Monoclinic BaAl2TiO6 from first principles

The starting structure is that of LaLuO3 (Pnma), with Lu replaced by equal parts of Ba and Ti and La replaced by Al in one ordered arrangement.

The geometry is from PBEsol (VASP, 520 eV cutoff) under symmetry constraints. Single-point runs followed with the hybrid HSE03 (VASP).

Computing times, on virtual CPUs of a shared server
Method | k-points | One run
PBEsol (VASP) | 4×2×4 | 3.2 min on 2 CPUs
HSE03 (VASP) | 2×1×2 | 7.1 min on 2 CPUs
One run is the wall time to compute the 20-atom cell from scratch, at fixed geometry with those k-points, plus any analysis of its bands, orbitals and charges, which differs between methods.

A machine-learned potential finds that this structure, once disturbed, distorts and gains at least 98 meV per atom.

The crystal is monoclinic (P21/m). Its primitive cell in fractional coordinates:
a, b, c = 5.271, 9.661, 5.269 Å; α, β, γ = 90°, 88.36°, 90°
O 0.4904 0.9058 0.312
O 0.7963 0.9005 0.9141
O 0.5096 0.0942 0.688
O 0.4904 0.5942 0.312
O 0.2037 0.4005 0.0859
O 0.7963 0.5995 0.9141
O 0.0618 0.75 0.2914
O 0.2037 0.0995 0.0859
O 0.5096 0.4058 0.688
O 0.739 0.25 0.2341
O 0.261 0.75 0.7659
O 0.9382 0.25 0.7086
Al 0.0233 0.25 0.0252
Al 0.3653 0.75 0.4314
Al 0.9767 0.75 0.9748
Al 0.6347 0.25 0.5686
Ti 0.5 0.5 0
Ti 0.5 0 0
Ba 0 0 0.5
Ba 0 0.5 0.5

Property | PBEsol | HSE03
Band gap (eV) | 1.65 | 2.84
Formation energy (eV/atom) | −2.840 | n/a
Volume per atom (Å³) | 13.41 | n/a

In PBEsol the gap is indirect; the valence edge is mainly O p; the conduction edge is mainly Ti d. mBJ in the program VASP has no result, as it failed a test of convergence.

At 0 K, the machine-learned potential MACE-MPA-0 finds it unstable, with imaginary vibration at the zone centre (down to 208i cm⁻¹).